Triclinic CdAlInSeTe3 from first principles

CdAlInSeTe3 was built from ZnAl2SeTe3 (P1) by replacing Zn by Cd, then replacing 50% of the Al by In in an ordered pattern.

We optimised the atoms and lattice with plane-wave r2SCAN in our DFT code. We then ran G0W0@r2SCAN (VASP) on the result. For comparison we relaxed it with PBEsol (our DFT code).

Computing times, on virtual CPUs of a shared AMD EPYC server
Method | k-points | One run
r2SCAN (our DFT code) | 4×5×4 | 1.8 min on 1 CPU
PBEsol (our DFT code) | 4×5×4 | 70 s on 1 CPU
r2SCAN+D3(BJ)-ATM (our DFT code) | 4×5×4 | 50 s on 1 CPU
MS0 (VASP) | 4×5×4 | not given
HSE06 (VASP) | 3×3×2 | not given
DD-r2SCANH (VASP) | 3×3×2 | not given
G0W0@r2SCAN (VASP) | 3×3×3 | not given
evGW0@r2SCAN (VASP) | 2×2×2 | not given
One run is the wall time to compute the 7-atom cell from scratch, at fixed geometry with those k-points, plus any analysis of its bands, orbitals and charges, which differs between methods. One run of DD-r2SCANH (VASP) leaves out the run for its permittivity.

The G0W0@r2SCAN gap is rough, as its basis and k-mesh aren't fully converged. Spin-orbit coupling is left out of the properties listed below, though the crystal holds Te.

Band gap (eV): r2SCAN gives 1.72, G0W0@r2SCAN gives 2.32, PBEsol gives 1.15
Formation energy (eV/atom): r2SCAN gives −0.619, PBEsol gives −0.434
Volume per atom (Å³): r2SCAN gives 32.75, PBEsol gives 31.32
Mean static permittivity: r2SCAN gives 10.4
Bulk modulus (GPa): PBEsol gives 29

In r2SCAN the gap is direct; the valence edge is mainly Te p. The self-consistent evGW0@r2SCAN in the program VASP gives a band gap of 2.36 eV.

At 0 K, r2SCAN finds no imaginary vibration at the zone centre.

data_CdAlInSeTe3
_symmetry_space_group_name_H-M 'P1'
_symmetry_Int_Tables_number 1
_cell_length_a 6.13
_cell_length_b 6.164
_cell_length_c 7.415
_cell_angle_alpha 114.35
_cell_angle_beta 113.26
_cell_angle_gamma 90.79
loop_
_atom_site_label
_atom_site_fract_x
_atom_site_fract_y
_atom_site_fract_z
In1 0.2473 0.7267 0.4881
Al1 0.4832 0.4822 0.004
Cd1 0.9992 0.9987 0.9993
Se1 0.3932 0.3682 0.2453
Te1 0.1008 0.5665 0.7341
Te2 0.6187 0.1466 0.7335
Te3 0.8372 0.8736 0.2624